Relaxed structures: Nb2W2Mo3C7

The amount of Ag in Nb2W2Mo3C7 was varied, by putting it in place of one Mo atom (site 2 of 3) in cells of 42 and 28 atoms. In each cell the atoms and the lattice relaxed.

Nb2W2Mo3C7 (P3m1), relaxed in PBEsol:
{"group": "P3m1", "cell": {"a": 2.927, "c": 19.83}, "sites": [["C", "1b", "1/3", "2/3", 0.0699], ["C", "1b", "1/3", "2/3", 0.2099], ["C", "1b", "1/3", "2/3", 0.3609], ["C", "1b", "1/3", "2/3", 0.4998], ["C", "1b", "1/3", "2/3", 0.6395], ["C", "1b", "1/3", "2/3", 0.7905], ["C", "1b", "1/3", "2/3", 0.9296], ["Mo", "1a", 0, 0, 0.429], ["Mo", "1a", 0, 0, 0.8585], ["Mo", "1a", 0, 0, 0.9996], ["Nb", "1a", 0, 0, 0.2855], ["Nb", "1a", 0, 0, 0.715], ["W", "1a", 0, 0, 0.1414], ["W", "1a", 0, 0, 0.5709]]}

Nb2W2Mo3C7 (P3m1), relaxed in HSE06:
{"group": "P3m1", "cell": {"a": 2.929, "c": 19.785}, "sites": [["C", "1b", "1/3", "2/3", 0.0697], ["C", "1b", "1/3", "2/3", 0.21], ["C", "1b", "1/3", "2/3", 0.3611], ["C", "1b", "1/3", "2/3", 0.4996], ["C", "1b", "1/3", "2/3", 0.6395], ["C", "1b", "1/3", "2/3", 0.7906], ["C", "1b", "1/3", "2/3", 0.9295], ["Mo", "1a", 0, 0, 0.4289], ["Mo", "1a", 0, 0, 0.8583], ["Mo", "1a", 0, 0, 0.9996], ["Nb", "1a", 0, 0, 0.2857], ["Nb", "1a", 0, 0, 0.715], ["W", "1a", 0, 0, 0.1416], ["W", "1a", 0, 0, 0.5709]]}

Nb2W2Mo3C7 (P3m1), relaxed in HSEsol:
{"group": "P3m1", "cell": {"a": 2.914, "c": 19.707}, "sites": [["C", "1b", "1/3", "2/3", 0.0697], ["C", "1b", "1/3", "2/3", 0.21], ["C", "1b", "1/3", "2/3", 0.3611], ["C", "1b", "1/3", "2/3", 0.4996], ["C", "1b", "1/3", "2/3", 0.6395], ["C", "1b", "1/3", "2/3", 0.7906], ["C", "1b", "1/3", "2/3", 0.9295], ["Mo", "1a", 0, 0, 0.4289], ["Mo", "1a", 0, 0, 0.8583], ["Mo", "1a", 0, 0, 0.9996], ["Nb", "1a", 0, 0, 0.2857], ["Nb", "1a", 0, 0, 0.715], ["W", "1a", 0, 0, 0.1415], ["W", "1a", 0, 0, 0.5709]]}

Ag substituting for Mo (site 2 of 3) in Nb2W2Mo3C7 (P3m1), 11.1% Ag, relaxed in r2SCAN:
{"group": "P31m", "cell": {"a": 5.126, "c": 19.91}, "sites": [["Ag", "1a", 0, 0, 0.4254], ["C", "3c", 0, 0.3304, 0.6399], ["C", "3c", 0, 0.3313, 0.2094], ["C", "3c", 0, 0.3329, 0.7903], ["C", "3c", 0, 0.3332, 0.0698], ["C", "3c", 0, 0.3335, 0.9293], ["C", "3c", 0, 0.355, 0.5053], ["C", "3c", 0, 0.3713, 0.3607], ["Mo", "1a", 0, 0, 0.8579], ["Mo", "1a", 0, 0, 0.9989], ["Mo", "2b", "1/3", "2/3", 0.4301], ["Mo", "2b", "1/3", "2/3", 0.858], ["Mo", "2b", "1/3", "2/3", 0.9989], ["Nb", "1a", 0, 0, 0.2829], ["Nb", "1a", 0, 0, 0.7141], ["Nb", "2b", "1/3", "2/3", 0.2848], ["Nb", "2b", "1/3", "2/3", 0.7152], ["W", "1a", 0, 0, 0.1404], ["W", "1a", 0, 0, 0.5685], ["W", "2b", "1/3", "2/3", 0.1404], ["W", "2b", "1/3", "2/3", 0.5715]]}

Ag substituting for Mo (site 2 of 3) in Nb2W2Mo3C7 (P3m1), 11.1% Ag, relaxed in PBEsol:
{"group": "P31m", "cell": {"a": 5.089, "c": 19.825}, "sites": [["Ag", "1a", 0, 0, 0.426], ["C", "3c", 0, 0.3304, 0.64], ["C", "3c", 0, 0.3312, 0.2098], ["C", "3c", 0, 0.3329, 0.7902], ["C", "3c", 0, 0.3331, 0.0697], ["C", "3c", 0, 0.3335, 0.9293], ["C", "3c", 0, 0.3549, 0.5044], ["C", "3c", 0, 0.3679, 0.36], ["Mo", "1a", 0, 0, 0.858], ["Mo", "1a", 0, 0, 0.999], ["Mo", "2b", "1/3", "2/3", 0.43], ["Mo", "2b", "1/3", "2/3", 0.8581], ["Mo", "2b", "1/3", "2/3", 0.999], ["Nb", "1a", 0, 0, 0.2839], ["Nb", "1a", 0, 0, 0.7144], ["Nb", "2b", "1/3", "2/3", 0.285], ["Nb", "2b", "1/3", "2/3", 0.7152], ["W", "1a", 0, 0, 0.1407], ["W", "1a", 0, 0, 0.5687], ["W", "2b", "1/3", "2/3", 0.1406], ["W", "2b", "1/3", "2/3", 0.5715]]}

Ag substituting for Mo (site 2 of 3) in Nb2W2Mo3C7 (P3m1), 11.1% Ag, relaxed in HSE06:
{"group": "P31m", "cell": {"a": 5.094, "c": 19.814}, "sites": [["Ag", "1a", 0, 0, 0.4255], ["C", "3c", 0, 0.3302, 0.6404], ["C", "3c", 0, 0.3315, 0.2095], ["C", "3c", 0, 0.3329, 0.7904], ["C", "3c", 0, 0.3331, 0.0691], ["C", "3c", 0, 0.3334, 0.9291], ["C", "3c", 0, 0.3557, 0.5055], ["C", "3c", 0, 0.3747, 0.3611], ["Mo", "1a", 0, 0, 0.8578], ["Mo", "1a", 0, 0, 0.9986], ["Mo", "2b", "1/3", "2/3", 0.4302], ["Mo", "2b", "1/3", "2/3", 0.8579], ["Mo", "2b", "1/3", "2/3", 0.9987], ["Nb", "1a", 0, 0, 0.2825], ["Nb", "1a", 0, 0, 0.7143], ["Nb", "2b", "1/3", "2/3", 0.2846], ["Nb", "2b", "1/3", "2/3", 0.7154], ["W", "1a", 0, 0, 0.1401], ["W", "1a", 0, 0, 0.5686], ["W", "2b", "1/3", "2/3", 0.1401], ["W", "2b", "1/3", "2/3", 0.5717]]}

Ag substituting for Mo (site 2 of 3) in Nb2W2Mo3C7 (P3m1), 11.1% Ag, relaxed in HSEsol:
{"group": "P31m", "cell": {"a": 5.067, "c": 19.731}, "sites": [["Ag", "1a", 0, 0, 0.4256], ["C", "3c", 0, 0.3301, 0.6403], ["C", "3c", 0, 0.3315, 0.2096], ["C", "3c", 0, 0.3329, 0.7904], ["C", "3c", 0, 0.3331, 0.0692], ["C", "3c", 0, 0.3334, 0.9291], ["C", "3c", 0, 0.3554, 0.5051], ["C", "3c", 0, 0.3728, 0.3611], ["Mo", "1a", 0, 0, 0.8579], ["Mo", "1a", 0, 0, 0.9987], ["Mo", "2b", "1/3", "2/3", 0.4303], ["Mo", "2b", "1/3", "2/3", 0.8579], ["Mo", "2b", "1/3", "2/3", 0.9987], ["Nb", "1a", 0, 0, 0.2828], ["Nb", "1a", 0, 0, 0.7143], ["Nb", "2b", "1/3", "2/3", 0.2847], ["Nb", "2b", "1/3", "2/3", 0.7154], ["W", "1a", 0, 0, 0.1402], ["W", "1a", 0, 0, 0.5686], ["W", "2b", "1/3", "2/3", 0.1402], ["W", "2b", "1/3", "2/3", 0.5717]]}

Ag substituting for Mo (site 2 of 3) in Nb2W2Mo3C7 (P3m1), 16.7% Ag, relaxed in r2SCAN (doubtful: the cells may differ in a second way, such as a distortion that only some of them made, so their differences needn't come from the stated change):
28
Lattice="2.9707 0.0013 0.0074 -1.4843 2.5708 0 0.0998 0.0576 39.8957" pbc="T T T"
C -0.089 1.677 1.348
W 1.394 2.533 2.781
C -0.083 1.68 4.093
Nb 1.364 2.516 5.696
C -0.161 1.635 6.842
Ag 0.412 0.253 8.581
C 0.059 1.762 10.327
W 0.082 0.062 11.451
C 0.097 1.784 12.873
Nb 0.082 0.062 14.346
C 0.076 1.772 15.849
Mo 0.073 0.057 17.195
C 0.07 1.769 18.61
Mo 0.065 0.052 19.998
C 0.063 1.765 21.398
W 0.058 0.048 22.812
C 0.056 1.76 24.168
Nb 3.022 0.045 25.679
C 0.049 1.756 27.173
Mo 1.531 2.612 28.528
C 0.042 1.752 29.932
W 1.524 2.608 31.342
C 0.035 1.748 32.695
Nb 1.517 2.604 34.201
C 0.028 1.744 35.699
Mo 1.51 2.6 37.053
C 0.022 1.741 38.461
Mo 1.503 2.596 39.857

Ag substituting for Mo (site 2 of 3) in Nb2W2Mo3C7 (P3m1), 16.7% Ag, relaxed in PBEsol (doubtful: the cells may differ in a second way, such as a distortion that only some of them made, so their differences needn't come from the stated change):
28
Lattice="2.9487 0.0015 0.0037 -1.4731 2.5514 0 0.0498 0.0288 39.6966" pbc="T T T"
C -0.054 1.684 1.357
W 1.418 2.534 2.78
C -0.048 1.687 4.103
Nb 1.397 2.522 5.68
C -0.112 1.651 6.857
Ag 0.344 0.213 8.538
C 0.009 1.721 10.227
W 0.028 0.031 11.375
C 0.04 1.739 12.792
Nb 0.028 0.03 14.256
C 0.025 1.73 15.75
Mo 0.023 0.028 17.095
C 0.022 1.728 18.501
Mo 0.019 0.025 19.886
C 0.018 1.726 21.277
W 2.964 0.025 22.693
C 0.015 1.724 24.045
Nb 2.961 0.023 25.544
C 0.012 1.722 27.032
Mo 1.485 2.573 28.381
C 0.009 1.721 29.779
W 1.483 2.571 31.185
C 0.006 1.719 32.541
Nb 1.479 2.569 34.035
C 0.004 1.718 35.527
Mo 1.476 2.568 36.875
C 0.001 1.716 38.279
Mo 1.474 2.566 39.668

Ag substituting for Mo (site 2 of 3) in Nb2W2Mo3C7 (P3m1), 16.7% Ag, relaxed in HSE06 (doubtful: the cells may differ in a second way, such as a distortion that only some of them made, so their differences needn't come from the stated change):
28
Lattice="2.954 0.0024 0.0069 -1.475 2.5547 0 0.0927 0.0535 39.6773" pbc="T T T"
C -0.085 1.668 1.324
W 1.39 2.52 2.757
C -0.08 1.671 4.069
Nb 1.365 2.505 5.658
C -0.146 1.633 6.795
Ag 0.396 0.243 8.534
C 0.052 1.747 10.278
W 0.076 0.058 11.397
C 0.09 1.77 12.812
Nb 0.072 0.056 14.276
C 0.073 1.76 15.77
Mo 0.067 0.053 17.105
C 0.065 1.755 18.512
Mo 0.061 0.049 19.891
C 0.059 1.752 21.278
W 0.054 0.046 22.693
C 0.053 1.748 24.045
Nb 3.001 0.044 25.544
C 0.045 1.743 27.027
Mo 1.519 2.594 28.37
C 0.038 1.739 29.761
W 1.512 2.59 31.171
C 0.031 1.736 32.52
Nb 1.504 2.586 34.013
C 0.024 1.731 35.501
Mo 1.497 2.582 36.842
C 0.016 1.727 38.24
Mo 1.491 2.578 39.629

Ag substituting for Mo (site 2 of 3) in Nb2W2Mo3C7 (P3m1), 16.7% Ag, relaxed in HSEsol (doubtful: the cells may differ in a second way, such as a distortion that only some of them made, so their differences needn't come from the stated change):
28
Lattice="2.9378 0.0021 0.0062 -1.4671 2.541 0 0.0841 0.0485 39.4836" pbc="T T T"
C -0.08 1.662 1.331
W 1.388 2.51 2.758
C -0.074 1.666 4.067
Nb 1.363 2.495 5.645
C -0.142 1.626 6.787
Ag 0.38 0.234 8.493
C 0.043 1.733 10.201
W 0.067 0.053 11.324
C 0.081 1.755 12.734
Nb 0.064 0.051 14.191
C 0.064 1.745 15.679
Mo 0.059 0.049 17.01
C 0.057 1.741 18.411
Mo 0.053 0.045 19.785
C 0.052 1.738 21.167
W 0.047 0.041 22.576
C 0.046 1.735 23.923
Nb 2.978 0.04 25.415
C 0.039 1.731 26.893
Mo 1.505 2.577 28.23
C 0.033 1.727 29.616
W 1.499 2.574 31.021
C 0.026 1.723 32.365
Nb 1.491 2.569 33.852
C 0.02 1.72 35.335
Mo 1.486 2.566 36.671
C 0.013 1.716 38.063
Mo 1.48 2.563 39.447
